Relaxed structures: NiGeAs

In NiGeAs, every Ni atom was replaced by Cu, Pd or Pt. Each began in the structure of NiGeAs, and the atoms and the lattice relaxed within its symmetry.

NiGeAs (F-43m), relaxed in LDA:
{"group": "F-43m", "cell": {"a": 5.689}, "sites": [["As", "4c", 0.25, 0.25, 0.25], ["Ge", "4d", 0.25, 0.25, 0.75], ["Ni", "4a", 0, 0, 0]]}

PdGeAs (F-43m), held on the lattice of NiGeAs, relaxed in LDA:
{"group": "F-43m", "cell": {"a": 5.689}, "sites": [["As", "4c", 0.25, 0.25, 0.25], ["Ge", "4d", 0.25, 0.25, 0.75], ["Pd", "4a", 0, 0, 0]]}
